Relaxed structures: Co2Ni

In Co2Ni, every Co atom was replaced by Fe, Ru or Ir. Each began in the structure of Co2Ni, and the atoms and the lattice relaxed within its symmetry.

Co2Ni (P-3m1), spin-polarized, relaxed in LDA (VASP):
{"group": "P-3m1", "cell": {"a": 2.42, "c": 5.937}, "sites": [["Co", "2d", "1/3", "2/3", 0.3367], ["Ni", "1a", 0, 0, 0]]}

Fe2Ni (P-3m1), spin-polarized, unstable to distortion according to a learned potential, relaxed in r2SCAN (VASP):
{"group": "P-3m1", "cell": {"a": 2.538, "c": 6.191}, "sites": [["Fe", "2d", "1/3", "2/3", 0.3279], ["Ni", "1a", 0, 0, 0]]}

Fe2Ni (P-3m1), spin-polarized, unstable to distortion according to a learned potential, relaxed in LDA (VASP) (doubtful):
{"group": "P-3m1", "cell": {"a": 2.398, "c": 5.888}, "sites": [["Fe", "2d", "1/3", "2/3", 0.3431], ["Ni", "1a", 0, 0, 0]]}

Ir2Ni (P-3m1), relaxed in LDA (VASP):
{"group": "P-3m1", "cell": {"a": 2.662, "c": 6.284}, "sites": [["Ir", "2d", "1/3", "2/3", 0.3234], ["Ni", "1a", 0, 0, 0]]}

Ir2Ni (P-3m1), held on the lattice of Co2Ni, relaxed in r2SCAN (VASP):
{"group": "P-3m1", "cell": {"a": 2.463, "c": 6.06}, "sites": [["Ir", "2d", "1/3", "2/3", 0.3212], ["Ni", "1a", 0, 0, 0]]}

Ir2Ni (P-3m1), held on the lattice of Co2Ni, relaxed in PBEsol (Quantum ESPRESSO):
{"group": "P-3m1", "cell": {"a": 2.444, "c": 6.009}, "sites": [["Ir", "2d", "1/3", "2/3", 0.3219], ["Ni", "1a", 0, 0, 0]]}

Ir2Ni (P-3m1), held on the lattice of Co2Ni, relaxed in LDA (VASP):
{"group": "P-3m1", "cell": {"a": 2.42, "c": 5.937}, "sites": [["Ir", "2d", "1/3", "2/3", 0.3208], ["Ni", "1a", 0, 0, 0]]}
